Relaxed structures: MgZn2O3

In strained MgZn2O3, one Mg atom in 4 was replaced by Al, Ag or Sb. All runs used one cell of 24 atoms, in which the atoms and the lattice normal to the strained plane relaxed.

Al substituting for Mg in MgZn2O3 (P-3m1), under +3% of biaxial strain in the (0001) plane ({111} on the underlying cubic axes), 1 in 4, relaxed in PBEsol (Quantum ESPRESSO):
{"group": "P-3m1", "cell": {"a": 6.204, "c": 7.251}, "sites": [["Al", "1a", 0, 0, 0], ["Mg", "3e", 0, 0.5, 0], ["O", "1b", 0, 0, 0.5], ["O", "2d", "1/3", "2/3", 0.1594], ["O", "3f", 0, 0.5, 0.5], ["O", "6i", 0.1546, 0.3093, 0.849], ["Zn", "2d", "1/3", "2/3", 0.655], ["Zn", "6i", 0.1659, 0.3319, 0.3318]]}

Ag substituting for Mg in MgZn2O3 (P-3m1), under +3% of biaxial strain in the (0001) plane ({111} on the underlying cubic axes), 1 in 4, relaxed in PBEsol (Quantum ESPRESSO):
{"group": "P-3m1", "cell": {"a": 6.204, "c": 7.268}, "sites": [["Ag", "1a", 0, 0, 0], ["Mg", "3e", 0, 0.5, 0], ["O", "1b", 0, 0, 0.5], ["O", "2d", "1/3", "2/3", 0.1627], ["O", "3f", 0, 0.5, 0.5], ["O", "6i", 0.1766, 0.3531, 0.8265], ["Zn", "2d", "1/3", "2/3", 0.6592], ["Zn", "6i", 0.1664, 0.3327, 0.332]]}

Sb substituting for Mg in MgZn2O3 (P-3m1), under +3% of biaxial strain in the (0001) plane ({111} on the underlying cubic axes), 1 in 4, relaxed in PBEsol (Quantum ESPRESSO):
{"group": "P-3m1", "cell": {"a": 6.204, "c": 7.459}, "sites": [["Mg", "3e", 0, 0.5, 0], ["O", "1b", 0, 0, 0.5], ["O", "2d", "1/3", "2/3", 0.1625], ["O", "3f", 0, 0.5, 0.5], ["O", "6i", 0.1767, 0.3534, 0.8326], ["Sb", "1a", 0, 0, 0], ["Zn", "2d", "1/3", "2/3", 0.6622], ["Zn", "6i", 0.1702, 0.3404, 0.3405]]}
